Relaxed structures: Mg2OS

Hydrostatic pressure was applied to Mg2OS. The atoms and the lattice relaxed at each pressure.

Mg2OS (Pmmn), relaxed in r2SCAN (VASP):
{"group": "Pmmn", "origin": 2, "cell": {"a": 3.519, "b": 3.986, "c": 7.856}, "sites": [["Mg", "2a", 0.25, 0.25, 0.8405], ["Mg", "2b", 0.25, 0.75, 0.5581], ["O", "2a", 0.25, 0.25, 0.5816], ["S", "2a", 0.25, 0.25, 0.1637]]}

Mg2OS (Pmmn), relaxed in vdW-DF2 (SIESTA):
{"group": "Pmmn", "origin": 2, "cell": {"a": 3.628, "b": 4.088, "c": 8.059}, "sites": [["Mg", "2a", 0.25, 0.25, 0.8409], ["Mg", "2b", 0.25, 0.75, 0.5566], ["O", "2a", 0.25, 0.25, 0.5813], ["S", "2a", 0.25, 0.25, 0.1619]]}

Mg2OS (Pmmn), at 2 GPa, relaxed in r2SCAN (VASP):
{"group": "Pmmn", "origin": 2, "cell": {"a": 3.489, "b": 3.97, "c": 7.804}, "sites": [["Mg", "2a", 0.25, 0.25, 0.841], ["Mg", "2b", 0.25, 0.75, 0.5592], ["O", "2a", 0.25, 0.25, 0.582], ["S", "2a", 0.25, 0.25, 0.1639]]}

Mg2OS (Pmmn), at 2 GPa, relaxed in PBEsol (VASP):
{"group": "Pmmn", "origin": 2, "cell": {"a": 3.483, "b": 3.983, "c": 7.784}, "sites": [["Mg", "2a", 0.25, 0.25, 0.842], ["Mg", "2b", 0.25, 0.75, 0.56], ["O", "2a", 0.25, 0.25, 0.5824], ["S", "2a", 0.25, 0.25, 0.1643]]}

Mg2OS (Pmmn), at 2 GPa, relaxed in vdW-DF2 (SIESTA):
{"group": "Pmmn", "origin": 2, "cell": {"a": 3.59, "b": 4.067, "c": 7.991}, "sites": [["Mg", "2a", 0.25, 0.25, 0.8418], ["Mg", "2b", 0.25, 0.75, 0.5581], ["O", "2a", 0.25, 0.25, 0.5819], ["S", "2a", 0.25, 0.25, 0.1624]]}

Mg2OS (Pmmn), at 4 GPa, relaxed in r2SCAN (VASP):
{"group": "Pmmn", "origin": 2, "cell": {"a": 3.463, "b": 3.954, "c": 7.757}, "sites": [["Mg", "2a", 0.25, 0.25, 0.8415], ["Mg", "2b", 0.25, 0.75, 0.5601], ["O", "2a", 0.25, 0.25, 0.5822], ["S", "2a", 0.25, 0.25, 0.1641]]}

Mg2OS (Pmmn), at 4 GPa, relaxed in PBEsol (VASP):
{"group": "Pmmn", "origin": 2, "cell": {"a": 3.455, "b": 3.966, "c": 7.738}, "sites": [["Mg", "2a", 0.25, 0.25, 0.8426], ["Mg", "2b", 0.25, 0.75, 0.5609], ["O", "2a", 0.25, 0.25, 0.5827], ["S", "2a", 0.25, 0.25, 0.1645]]}

Mg2OS (Pmmn), at 4 GPa, relaxed in vdW-DF2 (SIESTA):
{"group": "Pmmn", "origin": 2, "cell": {"a": 3.558, "b": 4.049, "c": 7.933}, "sites": [["Mg", "2a", 0.25, 0.25, 0.8422], ["Mg", "2b", 0.25, 0.75, 0.5593], ["O", "2a", 0.25, 0.25, 0.5823], ["S", "2a", 0.25, 0.25, 0.1627]]}

Mg2OS (Pmmn), at 6 GPa, relaxed in r2SCAN (VASP):
{"group": "Pmmn", "origin": 2, "cell": {"a": 3.438, "b": 3.939, "c": 7.715}, "sites": [["Mg", "2a", 0.25, 0.25, 0.842], ["Mg", "2b", 0.25, 0.75, 0.561], ["O", "2a", 0.25, 0.25, 0.5826], ["S", "2a", 0.25, 0.25, 0.1643]]}

Mg2OS (Pmmn), at 6 GPa, relaxed in PBEsol (VASP):
{"group": "Pmmn", "origin": 2, "cell": {"a": 3.429, "b": 3.95, "c": 7.696}, "sites": [["Mg", "2a", 0.25, 0.25, 0.843], ["Mg", "2b", 0.25, 0.75, 0.5618], ["O", "2a", 0.25, 0.25, 0.5831], ["S", "2a", 0.25, 0.25, 0.1646]]}

Mg2OS (Pmmn), at 6 GPa, relaxed in vdW-DF2 (SIESTA):
{"group": "Pmmn", "origin": 2, "cell": {"a": 3.527, "b": 4.03, "c": 7.882}, "sites": [["Mg", "2a", 0.25, 0.25, 0.8428], ["Mg", "2b", 0.25, 0.75, 0.5606], ["O", "2a", 0.25, 0.25, 0.5827], ["S", "2a", 0.25, 0.25, 0.163]]}
